Relaxed structures: CaMnAsBi

Biaxial strain was applied to CaMnAsBi in the (001) plane. Positive strain is tensile. Indices refer to the conventional cell of the ordered crystal (I4/mmm). The atoms and the rest of the lattice relaxed, so that the only stress is the imposed one.

CaMnAsBi (I4/mmm), +1.5% biaxial strain in the (001) plane, spin-polarized, relaxed in PBE (VASP):
{"group": "I-4m2", "cell": {"a": 4.4, "c": 20.608}, "sites": [["As", "4e", 0, 0, 0.3144], ["Bi", "4f", 0, 0.5, 0.5001], ["Ca", "4e", 0, 0, 0.1266], ["Mn", "2c", 0, 0.5, 0.25], ["Mn", "2d", 0, 0.5, 0.75]]}

CaMnAsBi (I4/mmm), +3% biaxial strain in the (001) plane, spin-polarized, relaxed in PBE (VASP):
{"group": "I4/mmm", "cell": {"a": 4.465, "c": 20.398}, "sites": [["As", "4e", 0, 0, 0.3132], ["Bi", "4c", 0, 0.5, 0], ["Ca", "4e", 0, 0, 0.1271], ["Mn", "4d", 0, 0.5, 0.25]]}

CaMnAsBi (I4/mmm), +4.5% biaxial strain in the (001) plane, spin-polarized, relaxed in PBE (VASP):
{"group": "I4/mmm", "cell": {"a": 4.53, "c": 20.185}, "sites": [["As", "4e", 0, 0, 0.3118], ["Bi", "4c", 0, 0.5, 0], ["Ca", "4e", 0, 0, 0.1275], ["Mn", "4d", 0, 0.5, 0.25]]}

CaMnAsBi (I4/mmm), +4.5% biaxial strain in the (001) plane, other dimensions held, spin-polarized, relaxed in PBE (VASP):
{"group": "I4/mmm", "cell": {"a": 4.53, "c": 20.833}, "sites": [["As", "4e", 0, 0, 0.3112], ["Bi", "4c", 0, 0.5, 0], ["Ca", "4e", 0, 0, 0.1262], ["Mn", "4d", 0, 0.5, 0.25]]}
